Crystal record: BiSb3I12 (R3)

BiSb3I12 was modelled from BiI3 (R-3) by replacing 75% of the Bi by Sb in an ordered pattern.

Structure relaxed by PBE+D3(BJ) in the program GPAW. Also run on that structure: the hybrid HSE06 (VASP). Relaxed separately: the machine-learned potential PET-OMat-S+D3(BJ).

Computing times, on virtual CPUs of a shared server
Method | k-points | One run
PBE+D3(BJ) (GPAW) | 4×4×4 | 9.2 min on 8 CPUs
HSE06 (VASP) | 2×2×2 | not given
PET-OMat-S+D3(BJ) | n/a | under 1 s on 1 CPU
One run is the wall time to compute the 16-atom cell from scratch, at fixed geometry with those k-points, plus any analysis of its bands, orbitals and charges, which differs between methods.

Spin-orbit coupling is left out of the properties listed below, though the crystal holds Bi and I. The formation energy's elemental references include the I2 molecule.

The crystal is trigonal (R3). Its primitive cell in POSCAR format:
BiSb3I12
1.0
-7.4247 0 0
-3.7124 -6.43 0
0 4.2867 13.6817
I Sb Bi
12 3 1
Direct
0.1217 0.0842 0.6295
0.6216 0.0917 0.1315
0.7941 0.7512 0.6295
0.2867 0.7531 0.1315
0.0523 0.5758 0.8684
0.5454 0.5784 0.3709
0.7074 0.2403 0.8684
0.2075 0.247 0.3709
0.3719 0.9207 0.8684
0.8762 0.9163 0.3709
0.4547 0.4236 0.6295
0.9602 0.4182 0.1315
0.8336 0.3327 0.4991
0.3334 0.3332 0.9998
0.1664 0.6671 0.5007
0.6667 0.6666 0.9999

At 0 K, PET-OMat-S+D3(BJ) finds no imaginary vibration in a supercell of 64 atoms.

Method | Band gap (eV) | Formation energy (eV/atom) | Volume per atom (Å³) | Bulk modulus (GPa)
PBE+D3(BJ) | 2.03 | −0.714 | 40.82 | n/a
HSE06 | 2.62 | n/a | n/a | n/a
PET-OMat-S+D3(BJ) | n/a | −0.704 | 40.81 | 11

In PBE+D3(BJ) the gap is nearly direct in this ordered cell; the valence edge is mainly I p; the conduction edge is mainly Sb p and I p.